Relaxed structures: Cs3TaO4

In Cs3TaO4, every Ta atom was replaced by V, Nb or Sb. Each began in the structure of Cs3TaO4, and the atoms and the lattice relaxed within its symmetry.

Cs3TaO4 (Imm2), unstable to distortion according to a learned potential, relaxed in PBEsol (VASP):
{"group": "Imm2", "cell": {"a": 6.554, "b": 9.011, "c": 6.96}, "sites": [["Cs", "2a", 0, 0, 0.9912], ["Cs", "4d", 0, 0.2361, 0.4806], ["O", "4c", 0.2325, 0.5, 0.7947], ["O", "4d", 0, 0.3283, 0.0972], ["Ta", "2b", 0, 0.5, 0.9479]]}

Cs3TaO4 (Imm2), unstable to distortion according to a learned potential, relaxed in r2SCAN (VASP):
{"group": "Imm2", "cell": {"a": 6.616, "b": 9.101, "c": 6.996}, "sites": [["Cs", "2a", 0, 0, 0.989], ["Cs", "4d", 0, 0.2377, 0.4836], ["O", "4c", 0.2297, 0.5, 0.7944], ["O", "4d", 0, 0.33, 0.0959], ["Ta", "2b", 0, 0.5, 0.9474]]}

Cs3TaO4 (Imm2), unstable to distortion according to a learned potential, relaxed in LAK (VASP):
{"group": "Imm2", "cell": {"a": 6.624, "b": 9.117, "c": 6.977}, "sites": [["Cs", "2a", 0, 0, 0.9842], ["Cs", "4d", 0, 0.2388, 0.4866], ["O", "4c", 0.2296, 0.5, 0.7932], ["O", "4d", 0, 0.3294, 0.0965], ["Ta", "2b", 0, 0.5, 0.9474]]}

Cs3VO4 (Imm2), unstable to distortion according to a learned potential, relaxed in HSE06 (VASP):
{"group": "Imm2", "cell": {"a": 6.407, "b": 8.929, "c": 6.848}, "sites": [["Cs", "2a", 0, 0, 0.9917], ["Cs", "4d", 0, 0.2376, 0.4857], ["O", "4c", 0.2177, 0.5, 0.8014], ["O", "4d", 0, 0.3415, 0.0863], ["V", "2b", 0, 0.5, 0.9459]]}

Cs3VO4 (Imm2), unstable to distortion according to a learned potential, relaxed in PBEsol (VASP):
{"group": "Imm2", "cell": {"a": 6.284, "b": 8.779, "c": 6.751}, "sites": [["Cs", "2a", 0, 0, 0.9841], ["Cs", "4d", 0, 0.238, 0.4887], ["O", "4c", 0.2233, 0.5, 0.7989], ["O", "4d", 0, 0.3374, 0.0892], ["V", "2b", 0, 0.5, 0.9464]]}

Cs3VO4 (Imm2), unstable to distortion according to a learned potential, relaxed in LAK (VASP):
{"group": "Imm2", "cell": {"a": 6.383, "b": 8.902, "c": 6.803}, "sites": [["Cs", "2a", 0, 0, 0.9785], ["Cs", "4d", 0, 0.2405, 0.4924], ["O", "4c", 0.2207, 0.5, 0.7984], ["O", "4d", 0, 0.3381, 0.0889], ["V", "2b", 0, 0.5, 0.9463]]}

Cs3NbO4 (Imm2), unstable to distortion according to a learned potential, relaxed in HSE06 (VASP):
{"group": "Imm2", "cell": {"a": 6.656, "b": 9.162, "c": 7.068}, "sites": [["Cs", "2a", 0, 0, 0.9993], ["Cs", "4d", 0, 0.236, 0.476], ["Nb", "2b", 0, 0.5, 0.9479], ["O", "4c", 0.2271, 0.5, 0.7985], ["O", "4d", 0, 0.3331, 0.0939]]}

Cs3NbO4 (Imm2), unstable to distortion according to a learned potential, relaxed in r2SCAN (VASP):
{"group": "Imm2", "cell": {"a": 6.598, "b": 9.092, "c": 6.982}, "sites": [["Cs", "2a", 0, 0, 0.9882], ["Cs", "4d", 0, 0.2377, 0.4843], ["Nb", "2b", 0, 0.5, 0.9473], ["O", "4c", 0.2296, 0.5, 0.7946], ["O", "4d", 0, 0.3303, 0.0955]]}

Cs3NbO4 (Imm2), unstable to distortion according to a learned potential, relaxed in LAK (VASP):
{"group": "Imm2", "cell": {"a": 6.6, "b": 9.105, "c": 6.959}, "sites": [["Cs", "2a", 0, 0, 0.9829], ["Cs", "4d", 0, 0.2389, 0.4876], ["Nb", "2b", 0, 0.5, 0.9472], ["O", "4c", 0.2295, 0.5, 0.7934], ["O", "4d", 0, 0.3298, 0.096]]}

Cs3SbO4 (Imm2), unstable to distortion according to a learned potential, relaxed in LAK (VASP):
{"group": "Imm2", "cell": {"a": 6.657, "b": 9.153, "c": 6.951}, "sites": [["Cs", "2a", 0, 0, 0.9841], ["Cs", "4d", 0, 0.2389, 0.4905], ["O", "4c", 0.2314, 0.5, 0.7884], ["O", "4d", 0, 0.3273, 0.0978], ["Sb", "2b", 0, 0.5, 0.9468]]}

Cs3VO4 (Imm2), held on the lattice of Cs3TaO4, relaxed in HSE06 (VASP):
{"group": "Imm2", "cell": {"a": 6.679, "b": 9.176, "c": 7.089}, "sites": [["Cs", "2a", 0, 0, 0.0141], ["Cs", "4d", 0, 0.2352, 0.4732], ["O", "4c", 0.2111, 0.5, 0.8067], ["O", "4d", 0, 0.3457, 0.0821], ["V", "2b", 0, 0.5, 0.9459]]}

Cs3VO4 (Imm2), held on the lattice of Cs3TaO4, relaxed in PBEsol (VASP):
{"group": "Imm2", "cell": {"a": 6.554, "b": 9.011, "c": 6.96}, "sites": [["Cs", "2a", 0, 0, 0.006], ["Cs", "4d", 0, 0.2347, 0.4768], ["O", "4c", 0.2164, 0.5, 0.8038], ["O", "4d", 0, 0.3415, 0.0854], ["V", "2b", 0, 0.5, 0.9462]]}

Cs3VO4 (Imm2), held on the lattice of Cs3TaO4, relaxed in r2SCAN (VASP):
{"group": "Imm2", "cell": {"a": 6.616, "b": 9.101, "c": 6.997}, "sites": [["Cs", "2a", 0, 0, 0.0027], ["Cs", "4d", 0, 0.2366, 0.4812], ["O", "4c", 0.2139, 0.5, 0.8029], ["O", "4d", 0, 0.3429, 0.084], ["V", "2b", 0, 0.5, 0.9453]]}

Cs3VO4 (Imm2), held on the lattice of Cs3TaO4, relaxed in LAK (VASP):
{"group": "Imm2", "cell": {"a": 6.624, "b": 9.114, "c": 6.978}, "sites": [["Cs", "2a", 0, 0, 0.9969], ["Cs", "4d", 0, 0.2381, 0.4846], ["O", "4c", 0.2147, 0.5, 0.8014], ["O", "4d", 0, 0.3417, 0.0851], ["V", "2b", 0, 0.5, 0.9452]]}
